Relaxed structures: VOF

In VOF, one V atom in 8 was replaced by Ti or Pb. All runs used one cell of 24 atoms, in which the atoms and the lattice relaxed.

VOF (R-3m), spin-polarized, relaxed in PBEsol (VASP):
{"group": "R-3m", "cell": {"a": 3.351, "c": 17.621}, "sites": [["F", "6c", 0, 0, 0.3732], ["O", "6c", 0, 0, 0.1253], ["V", "6c", 0, 0, 0.2395]]}

Ti substituting for V in VOF (R-3m), 1 in 8, spin-polarized, relaxed in PBEsol (VASP):
{"group": "R3m", "cell": {"a": 6.727, "c": 17.594}, "sites": [["F", "3a", 0, 0, 0.3743], ["F", "3a", 0, 0, 0.6257], ["F", "9b", 0.0007, 0.5004, 0.3718], ["F", "9b", 0.168, 0.336, 0.9602], ["O", "3a", 0, 0, 0.1246], ["O", "3a", 0, 0, 0.8766], ["O", "9b", 0.0001, 0.5, 0.8746], ["O", "9b", 0.0001, 0.5001, 0.1248], ["Ti", "3a", 0, 0, 0.7635], ["V", "3a", 0, 0, 0.2391], ["V", "9b", 0.0002, 0.5001, 0.7604], ["V", "9b", 0.0012, 0.5006, 0.2403]]}

Pb substituting for V in VOF (R-3m), 1 in 8, spin-polarized, relaxed in PBEsol (VASP):
{"group": "R3m", "cell": {"a": 6.711, "c": 20.605}, "sites": [["F", "3a", 0, 0, 0.3854], ["F", "3a", 0, 0, 0.6593], ["F", "9b", 0.0728, 0.5364, 0.61], ["F", "9b", 0.1882, 0.3764, 0.7219], ["O", "3a", 0, 0, 0.1407], ["O", "3a", 0, 0, 0.8534], ["O", "9b", 0.1698, 0.3397, 0.4556], ["O", "9b", 0.1934, 0.3867, 0.2034], ["Pb", "3a", 0, 0, 0.2604], ["V", "3a", 0, 0, 0.7536], ["V", "9b", 0.0106, 0.5053, 0.7722], ["V", "9b", 0.1761, 0.3521, 0.5525]]}
